NaCuClI (P4/mmm)

NaCuClI was built from NaLiClI (P4/mmm) by replacing Li by Cu.

How was it computed?
The geometry is from PBEsol (GPAW, 550 eV cutoff) under symmetry constraints. Values from the machine-learned potential PET-MAD-S 1.6 and PBE (VASP) follow a separate relaxation.

Computing times, on virtual CPUs of a shared server
Method | k-points | One run
PBEsol (GPAW) | 9×9×6 | 46 s on 2 CPUs
PBE (VASP) | 9×9×6 | not given
PET-MAD-S 1.6 | n/a | under 1 s on 1 CPU
One run is the wall time to compute the 4-atom cell from scratch, at fixed geometry with those k-points, plus any analysis of its bands, orbitals and charges, which differs between methods.

A machine-learned potential finds that this structure, once disturbed, distorts and gains at least 112 meV per atom. The density of states is a broadened average over interpolated bands, and can be 20% or more from the value at the Fermi level itself. The formation energy's elemental references include the I2 molecule.

What does the calculation predict?
Method | Formation energy (eV/atom) | Volume per atom (Å³) | Bulk modulus (GPa) | Density of states at E_F (states/eV per atom)
PBEsol | −0.885 | 23.08 | n/a | 0.12
PET-MAD-S 1.6 | −1.016 | 23.95 | 35 | n/a
PBE | −0.862 | 25.04 | n/a | 0.13

It has no band gap in PBEsol, and the states at the Fermi level are mainly Cu d and I p.

What is known of its stability?
At 0 K, PET-MAD-S 1.6 finds it unstable, with imaginary vibration at the zone centre (down to 108i cm⁻¹).

Where are the atoms?
The crystal is tetragonal (P4/mmm). Its primitive cell in JSON:
{"lattice_angstrom": [[3.8561, 0.0, 0.0], [0.0, 3.8561, 0.0], [0.0, 0.0, 6.2096]], "species": ["Cu", "Na", "Cl", "I"], "fractional": [[0.0, 0.0, 0.0], [0.5, 0.5, 0.5], [0.0, 0.0, 0.5], [0.5, 0.5, 0.0]]}